Crystal record: Fe7Ga5BSi2 (Pmma)

The starting structure is that of Ir7Zn5B3 (Pmma), with Ir replaced by Fe, Zn replaced by Ga, and the B on one of its sites replaced by Si.

Method
VASP relaxed the atoms and the lattice in PBE, with PBE PAW potentials (B, Si, Fe_pv, Ga_d), a 520 eV cutoff, Gaussian smearing of 0.1 eV and 3×10×2 k-points along the computed cell's own vectors. The spins are collinear and spin–orbit coupling is left out, so no moment has an orbital part. An atom's moment is the part within a sphere round it, so the atoms' moments needn't add up to the cell's. In a test, such moments on V to Ni lay typically 0.2 to 0.4 μB from measured ordered moments. In a test, a search of spin orders like the one below ended with antiparallel spins for three in four known antiferromagnets, and with parallel ones for seven in eight ferromagnets.

Computing times, on virtual CPUs of a shared Intel Xeon server
Method | k-points | Work | Runs | Total CPU time
PBE (VASP) | 3×10×2 | 1 cell of 30 atoms, relaxed | 7 | 30 h
A total includes any relaxation, mostly from another method's geometry, and further runs for band edges, spin states, other properties or references, whose cells and meshes can differ.

The PBE formation energy is against the pure elements, each relaxed by the same method, and has no fitted corrections. In a test on known compounds, such values lay typically 0.05 eV per atom from measured enthalpies, and over 0.18 in one case of ten. It doesn't show whether the crystal is stable against other compounds.

Results
Property | Method and value
Net spin moment of the 30-atom cell | PBE gives 0.00 μB
Formation energy | PBE gives −0.156 eV/atom
Volume | PBE gives 11.66 Å³ per atom

In PBE the state given has antiparallel spins that cancel, and no gap or one of under 0.1 eV. Its spins started with sizes of 3 μB on some of the Fe. The crystal was first relaxed from a start with parallel spins, and two other patterns of signs were then tried at that geometry. The lower lay 4 meV per atom of Fe below the first state, so it was relaxed in its turn and is the one given. The first had parallel spins, with a net moment of 5.63 μB for this cell. So small a difference leaves the true order open. The relaxation kept the symmetry of the atoms and their starting spins. Any distortions of under 0.02 Å were then averaged out.

Structure
The crystal is orthorhombic (Pmma). Its 30-atom cell in JSON:
{"lattice_angstrom": [[11.0941, 0.0, 0.0], [0.0, 2.7519, 0.0], [0.0, 0.0, 11.4624]], "species": ["B", "B", "Si", "Si", "Si", "Si", "Fe", "Fe", "Fe", "Fe", "Fe", "Fe", "Fe", "Fe", "Fe", "Fe", "Fe", "Fe", "Fe", "Fe", "Ga", "Ga", "Ga", "Ga", "Ga", "Ga", "Ga", "Ga", "Ga", "Ga"], "fractional": [[0.25, 0.5, 0.9601], [0.75, 0.5, 0.0399], [0.3639, 0.5, 0.4111], [0.6361, 0.5, 0.5889], [0.1361, 0.5, 0.4111], [0.8639, 0.5, 0.5889], [0.5, 0.0, 0.5], [0.0, 0.0, 0.5], [0.25, 0.0, 0.8217], [0.75, 0.0, 0.1783], [0.25, 0.0, 0.5366], [0.75, 0.0, 0.4634], [0.3635, 0.0, 0.0375], [0.6365, 0.0, 0.9625], [0.1365, 0.0, 0.0375], [0.8635, 0.0, 0.9625], [0.4322, 0.0, 0.262], [0.5678, 0.0, 0.738], [0.0678, 0.0, 0.262], [0.9322, 0.0, 0.738], [0.25, 0.5, 0.1913], [0.75, 0.5, 0.8087], [0.9564, 0.5, 0.117], [0.0436, 0.5, 0.883], [0.5436, 0.5, 0.117], [0.4564, 0.5, 0.883], [0.8879, 0.5, 0.3407], [0.1121, 0.5, 0.6593], [0.6121, 0.5, 0.3407], [0.3879, 0.5, 0.6593]]}

Spin moments in μB, in the same order of atoms:
PBE: −0.08 0.08 −0.01 0.01 −0.01 0.01 0.00 0.00 1.71 −1.71 −0.03 0.03 0.74 −0.74 0.74 −0.74 0.70 −0.70 0.70 −0.70 −0.04 0.04 0.00 0.00 0.00 0.00 0.00 0.00 0.00 0.00